Relaxed structures: Sr2RuSnO6

Hydrostatic pressure was applied to Sr2RuSnO6. The atoms and the lattice relaxed at each pressure.

Sr2RuSnO6 (I4/m), at 2.5 GPa, spin-polarized, relaxed in PBEsol:
{"group": "I4/m", "cell": {"a": 5.548, "c": 8.079}, "sites": [["O", "4e", 0, 0, 0.2552], ["O", "8h", 0.1901, 0.6971, 0.5], ["Ru", "2b", 0, 0, 0.5], ["Sn", "2a", 0, 0, 0], ["Sr", "4d", 0, 0.5, 0.25]]}

Sr2RuSnO6 (I4/m), at 5 GPa, spin-polarized, relaxed in PBEsol:
{"group": "I4/m", "cell": {"a": 5.519, "c": 8.051}, "sites": [["O", "4e", 0, 0, 0.2549], ["O", "8h", 0.1895, 0.6966, 0.5], ["Ru", "2b", 0, 0, 0.5], ["Sn", "2a", 0, 0, 0], ["Sr", "4d", 0, 0.5, 0.25]]}

Sr2RuSnO6 (I4/m), at 10 GPa, spin-polarized, relaxed in PBEsol:
{"group": "I4/m", "cell": {"a": 5.467, "c": 7.999}, "sites": [["O", "4e", 0, 0, 0.2545], ["O", "8h", 0.1883, 0.6954, 0.5], ["Ru", "2b", 0, 0, 0.5], ["Sn", "2a", 0, 0, 0], ["Sr", "4d", 0, 0.5, 0.25]]}
